Relaxed structures: CuMn2InSe4

In CuMn2InSe4, every Se atom was replaced by S or Te. Each began in the structure of CuMn2InSe4, and the atoms and the lattice relaxed within its symmetry.

CuMn2InS4 (I-42m), spin-polarized, relaxed in r2SCAN+rVV10:
{"group": "I-42m", "cell": {"a": 5.494, "c": 11.088}, "sites": [["Cu", "2a", 0, 0, 0], ["In", "2b", 0, 0, 0.5], ["Mn", "4d", 0, 0.5, 0.25], ["S", "8i", 0.2363, 0.2363, 0.875]]}

CuMn2InS4 (I-42m), spin-polarized, relaxed in B3LYP:
{"group": "I-42m", "cell": {"a": 5.659, "c": 11.346}, "sites": [["Cu", "2a", 0, 0, 0], ["In", "2b", 0, 0, 0.5], ["Mn", "4d", 0, 0.5, 0.25], ["S", "8i", 0.242, 0.242, 0.875]]}

CuMn2InTe4 (I-42m), spin-polarized, relaxed in r2SCAN+rVV10:
{"group": "I-42m", "cell": {"a": 6.22, "c": 12.5}, "sites": [["Cu", "2a", 0, 0, 0], ["In", "2b", 0, 0, 0.5], ["Mn", "4d", 0, 0.5, 0.25], ["Te", "8i", 0.2338, 0.2338, 0.876]]}

CuMn2InTe4 (I-42m), spin-polarized, relaxed in B3LYP:
{"group": "I-42m", "cell": {"a": 6.406, "c": 12.834}, "sites": [["Cu", "2a", 0, 0, 0], ["In", "2b", 0, 0, 0.5], ["Mn", "4d", 0, 0.5, 0.25], ["Te", "8i", 0.2384, 0.2384, 0.8761]]}

CuMn2InS4 (I-42m), held on the lattice of CuMn2InSe4, spin-polarized, relaxed in r2SCAN+rVV10:
{"group": "I-42m", "cell": {"a": 5.783, "c": 11.628}, "sites": [["Cu", "2a", 0, 0, 0], ["In", "2b", 0, 0, 0.5], ["Mn", "4d", 0, 0.5, 0.25], ["S", "8i", 0.2413, 0.2413, 0.8759]]}

CuMn2InS4 (I-42m), held on the lattice of CuMn2InSe4, spin-polarized, relaxed in B3LYP:
{"group": "I-42m", "cell": {"a": 5.956, "c": 11.906}, "sites": [["Cu", "2a", 0, 0, 0], ["In", "2b", 0, 0, 0.5], ["Mn", "4d", 0, 0.5, 0.25], ["S", "8i", 0.2495, 0.2495, 0.8745]]}
